Relaxed structures: GaSb

One point defect at a time was put into GaSb: Ga vacancy; Sb vacancy. The perfect cell has 32 atoms. Its lattice was held, and the atoms relaxed.

A neutral Ga vacancy in GaSb (F-43m), 32-atom cell, spin-polarized, relaxed in r2SCAN (VASP):
{"group": "I-43m", "cell": {"a": 12.267}, "sites": [["Ga", "6b", 0, 0, 0.5], ["Ga", "24g", 0.005, 0.2449, 0.2449], ["Sb", "8c", 0.1093, 0.1093, 0.1093], ["Sb", "24g", 0.126, 0.126, 0.6268]]}

A neutral Ga vacancy in GaSb (F-43m), 32-atom cell, spin-polarized, relaxed in PBEsol (VASP) (doubtful):
{"group": "I-43m", "cell": {"a": 12.224}, "sites": [["Ga", "6b", 0, 0, 0.5], ["Ga", "24g", 0.0056, 0.244, 0.244], ["Sb", "8c", 0.106, 0.106, 0.106], ["Sb", "24g", 0.1263, 0.1263, 0.6271]]}

A neutral Ga vacancy in GaSb (F-43m), 32-atom cell, spin-polarized, relaxed in PBE (CP2K) (doubtful):
{"group": "I-43m", "cell": {"a": 12.489}, "sites": [["Ga", "6b", 0, 0, 0.5], ["Ga", "24g", 0.0062, 0.244, 0.244], ["Sb", "8c", 0.1078, 0.1078, 0.1078], ["Sb", "24g", 0.126, 0.126, 0.6274]]}

A neutral Sb vacancy in GaSb (F-43m), 32-atom cell, relaxed in r2SCAN (VASP):
{"group": "I-43m", "cell": {"a": 12.267}, "sites": [["Ga", "8c", 0.0937, 0.0937, 0.9063], ["Ga", "24g", 0.1265, 0.3717, 0.6283], ["Sb", "6b", 0, 0, 0.5], ["Sb", "24g", 0.003, 0.2426, 0.7574]]}
